Relaxed structures: Ti8CN

In Ti8CN, every Ti atom was replaced by Mn, Zr or Hf. Each began in the structure of Ti8CN, and the atoms and the lattice relaxed within its symmetry.

Mn8CN (Fm-3m), spin-polarized, relaxed in OFR2 (VASP):
{"group": "Fm-3m", "cell": {"a": 7.688}, "sites": [["C", "4a", 0, 0, 0], ["Mn", "8c", 0.25, 0.25, 0.25], ["Mn", "24e", 0, 0, 0.2512], ["N", "4b", 0, 0, 0.5]]}

Mn8CN (Fm-3m), spin-polarized, relaxed in HSE06 (our DFT code):
{"group": "Fm-3m", "cell": {"a": 8.261}, "sites": [["C", "4a", 0, 0, 0], ["Mn", "8c", 0.25, 0.25, 0.25], ["Mn", "24e", 0, 0, 0.2504], ["N", "4b", 0, 0, 0.5]]}

Zr8CN (Fm-3m), relaxed in PBEsol (our DFT code):
{"group": "Fm-3m", "cell": {"a": 9.085}, "sites": [["C", "4a", 0, 0, 0], ["N", "4b", 0, 0, 0.5], ["Zr", "8c", 0.25, 0.25, 0.25], ["Zr", "24e", 0, 0, 0.2516]]}

Zr8CN (Fm-3m), relaxed in OFR2 (VASP):
{"group": "Fm-3m", "cell": {"a": 9.136}, "sites": [["C", "4a", 0, 0, 0], ["N", "4b", 0, 0, 0.5], ["Zr", "8c", 0.25, 0.25, 0.25], ["Zr", "24e", 0, 0, 0.2518]]}

Zr8CN (Fm-3m), relaxed in HSE06 (our DFT code):
{"group": "Fm-3m", "cell": {"a": 9.16}, "sites": [["C", "4a", 0, 0, 0], ["N", "4b", 0, 0, 0.5], ["Zr", "8c", 0.25, 0.25, 0.25], ["Zr", "24e", 0, 0, 0.2519]]}

Hf8CN (Fm-3m), relaxed in PBEsol (our DFT code):
{"group": "Fm-3m", "cell": {"a": 8.97}, "sites": [["C", "4a", 0, 0, 0], ["Hf", "8c", 0.25, 0.25, 0.25], ["Hf", "24e", 0, 0, 0.2517], ["N", "4b", 0, 0, 0.5]]}

Hf8CN (Fm-3m), relaxed in OFR2 (VASP):
{"group": "Fm-3m", "cell": {"a": 8.988}, "sites": [["C", "4a", 0, 0, 0], ["Hf", "8c", 0.25, 0.25, 0.25], ["Hf", "24e", 0, 0, 0.2521], ["N", "4b", 0, 0, 0.5]]}

Hf8CN (Fm-3m), relaxed in HSE06 (our DFT code):
{"group": "Fm-3m", "cell": {"a": 9.082}, "sites": [["C", "4a", 0, 0, 0], ["Hf", "8c", 0.25, 0.25, 0.25], ["Hf", "24e", 0, 0, 0.2529], ["N", "4b", 0, 0, 0.5]]}

Hf8CN (Fm-3m), held on the lattice of Ti8CN, relaxed in r2SCAN (our DFT code):
{"group": "Fm-3m", "cell": {"a": 8.38}, "sites": [["C", "4a", 0, 0, 0], ["Hf", "8c", 0.25, 0.25, 0.25], ["Hf", "24e", 0, 0, 0.2512], ["N", "4b", 0, 0, 0.5]]}

Hf8CN (Fm-3m), held on the lattice of Ti8CN, relaxed in PBEsol (our DFT code):
{"group": "Fm-3m", "cell": {"a": 8.304}, "sites": [["C", "4a", 0, 0, 0], ["Hf", "8c", 0.25, 0.25, 0.25], ["Hf", "24e", 0, 0, 0.2511], ["N", "4b", 0, 0, 0.5]]}

Hf8CN (Fm-3m), held on the lattice of Ti8CN, relaxed in OFR2 (VASP):
{"group": "Fm-3m", "cell": {"a": 8.35}, "sites": [["C", "4a", 0, 0, 0], ["Hf", "8c", 0.25, 0.25, 0.25], ["Hf", "24e", 0, 0, 0.2513], ["N", "4b", 0, 0, 0.5]]}

Hf8CN (Fm-3m), held on the lattice of Ti8CN, relaxed in HSE06 (our DFT code):
{"group": "Fm-3m", "cell": {"a": 8.348}, "sites": [["C", "4a", 0, 0, 0], ["Hf", "8c", 0.25, 0.25, 0.25], ["Hf", "24e", 0, 0, 0.2513], ["N", "4b", 0, 0, 0.5]]}
